Relaxed structures: Ta3Ge5Si

Films of Ta3Ge5Si with (001) faces were cut to different thicknesses. Each has the bulk's composition, and bare surfaces. Indices refer to the conventional cell of the ordered crystal (C2). On the hexagonal axes of the simpler crystal in which Si and Ge aren't told apart, (001) is of the type {0001}. The in-plane lattice was held at the bulk's, and all atoms relaxed.

The (001) surface of Ta3Ge5Si (C2), 6.7 Å film, relaxed in PBEsol (GPAW):
9
Lattice="4.9141 0.001 0 -2.4546 4.2572 0 0 0 17.4937" pbc="T T F"
Ge 0.068 1.631 6.353
Ge 2.511 2.893 6.398
Ta 2.392 0.164 6.668
Ge 3.826 0.635 8.747
Ta 1.395 2.039 8.747
Si -1.235 3.558 8.747
Ta 3.517 2.112 10.826
Ge 1.213 0.645 11.096
Ge 1.085 3.392 11.14

The (001) surface of Ta3Ge5Si (C2), 13.4 Å film, relaxed in PBEsol (GPAW):
18
Lattice="4.9141 0.001 0 -2.4546 4.2572 0 0 0 24.2067" pbc="T T F"
Ge 0.087 1.515 6.278
Ge 2.458 2.773 6.365
Ta -0.025 4.244 6.643
Ge 3.764 0.729 8.681
Si -1.306 3.564 8.706
Ta 1.226 2.141 8.76
Ge 1.223 0.683 10.952
Ta -1.227 2.152 10.967
Ge 1.242 3.589 10.971
Ta 2.446 0.004 13.24
Ge -0.02 1.404 13.236
Ge 2.487 2.872 13.255
Ta 1.226 2.142 15.447
Ge 3.717 0.649 15.526
Si -1.272 3.623 15.501
Ta -1.22 2.174 17.564
Ge 1.294 0.758 17.842
Ge 1.2 3.441 17.929

The (001) surface of Ta3Ge5Si (C2), 20.1 Å film, relaxed in PBEsol (GPAW):
27
Lattice="4.9141 0.001 0 -2.4546 4.2572 0 0 0 30.9197" pbc="T T F"
Ge 0.092 1.525 6.271
Ge 2.454 2.775 6.363
Ta -0.029 4.249 6.649
Ge 3.772 0.732 8.671
Si -1.31 3.557 8.7
Ta 1.23 2.138 8.766
Ge 1.232 0.671 10.94
Ta -1.227 2.149 10.967
Ge 1.24 3.597 10.962
Ta 2.448 0.003 13.247
Ge 0.009 1.403 13.202
Ge 2.474 2.879 13.231
Ge 3.725 0.703 15.46
Ta 1.232 2.143 15.46
Si -1.264 3.584 15.46
Ge 1.215 0.699 17.689
Ta -1.221 2.157 17.672
Ge 1.261 3.572 17.718
Ta 2.453 0.012 19.953
Ge -0.024 1.409 19.958
Ge 2.507 2.878 19.979
Ge 3.723 0.647 22.248
Ta 1.234 2.147 22.154
Si -1.263 3.637 22.219
Ta -1.223 2.182 24.27
Ge 1.295 0.768 24.557
Ge 1.198 3.438 24.648
